TlScSSe (R3m)

This crystal was built from TlGaSSe (R3m; itself made from SnSe by substitution) by replacing Ga by Sc.

PBEsol: plane-wave DFT (Quantum ESPRESSO), gave the structure
SevenNet-l3i5: machine-learned potential, relaxed for itself
PBE: all-electron DFT (FLEUR), at the PBEsol geometry

Computing times, on virtual CPUs of a shared server
Method | k-points | One run
PBEsol (Quantum ESPRESSO) | 9×9×9 | 2.7 min on 2 CPUs
PBE (FLEUR) | 9×9×9 | not given
SevenNet-l3i5 | n/a | under 1 s on 1 CPU
One run is the wall time to compute the 4-atom cell from scratch, at fixed geometry with those k-points, plus any analysis of its bands, orbitals and charges, which differs between methods.

Spin-orbit coupling is left out of the properties listed below, though the crystal holds Tl. The formation energy's elemental references include the S8 molecule.

The crystal is trigonal (R3m). Its primitive cell in fractional coordinates:
a, b, c = 3.817, 3.817, 7.791 Å; α, β, γ = 104.18°, 90°, 60°
S 0.2695 0.461 0.1915
Sc 0.9964 0.0071 0.0107
Se 0.7325 0.5349 0.8024
Tl 0.5015 0.997 0.4954

Sc has 3 S at 2.58 and 3 Se at 2.70 Å; Tl has 3 S at 3.16 and 3 Se at 3.18 Å.

Band gap (eV): PBEsol gives 0.52, PBE gives 0.62
Formation energy (eV/atom): PBEsol gives −1.326, SevenNet-l3i5 gives −1.322
Volume per atom (Å³): PBEsol gives 23.57, SevenNet-l3i5 gives 25.09
Bulk modulus (GPa): SevenNet-l3i5 gives 43
Harmonic-mean hole mass (m_e): PBE gives 0.26
Highest TO phonon at Γ (cm⁻¹): PBEsol gives 291, SevenNet-l3i5 gives 261

In PBEsol the gap is indirect; the valence edge is mainly Se p and S p.

At 0 K, PBEsol finds no imaginary vibration at the zone centre.